KICl2 (P63/mmc)

The starting structure is a calculated one from the Alexandria database (agm003618513).

How was it computed?
Structure relaxed by r2SCAN in the program VASP. Also run on that structure: the hybrid HSE06 (VASP). Relaxed separately: PBEsol (GPAW).

Computing times, on virtual CPUs of a shared Intel Xeon server
Method | k-points | One run
r2SCAN (VASP) | 6×6×2 | not given
r2SCAN (GPAW) | 6×6×2 | 8.1 min on 2 CPUs
PBEsol (GPAW) | 6×6×2 | 2.7 min on 2 CPUs
SCAN+rVV10 (VASP) | 6×6×2 | not given
HSE06 (VASP) | 4×4×1 | not given
One run is the wall time to compute the 8-atom cell from scratch, at fixed geometry with those k-points, plus any analysis of its bands, orbitals and charges, which differs between methods.

Spin-orbit coupling is left out of the properties listed below, though the crystal holds I. The formation energy's elemental references include the I2 molecule.

Where are the atoms?
data_KICl2
_symmetry_space_group_name_H-M 'P63/mmc'
_symmetry_Int_Tables_number 194
_cell_length_a 4.97
_cell_length_b 4.97
_cell_length_c 15.551
_cell_angle_alpha 90
_cell_angle_beta 90
_cell_angle_gamma 120
loop_
_atom_site_label
_atom_site_fract_x
_atom_site_fract_y
_atom_site_fract_z
Cl1 0.3333 0.6667 0.0847
K1 0 0 0
I1 0.3333 0.6667 0.25

K has 6 Cl at 3.16 Å.

What is known of its stability?
At 0 K, PBEsol finds almost no stiffness against one strain.

What does the calculation predict?
Band gap (eV): r2SCAN gives 2.33, HSE06 gives 3.20, PBEsol gives 1.99
Formation energy (eV/atom): r2SCAN gives −1.281, PBEsol gives −1.200
Volume per atom (Å³): r2SCAN gives 41.58, PBEsol gives 40.62
Harmonic-mean electron mass (m_e): r2SCAN gives 0.894, PBEsol gives 0.840
Harmonic-mean hole mass (m_e): r2SCAN gives 1.92, PBEsol gives 1.81

In r2SCAN the gap is direct; the valence edge is mainly I p and Cl p; the conduction edge is mainly I p and Cl p. Local-orbital LDA in the program SIESTA disagrees on the volume per atom, giving 37.43 Å³.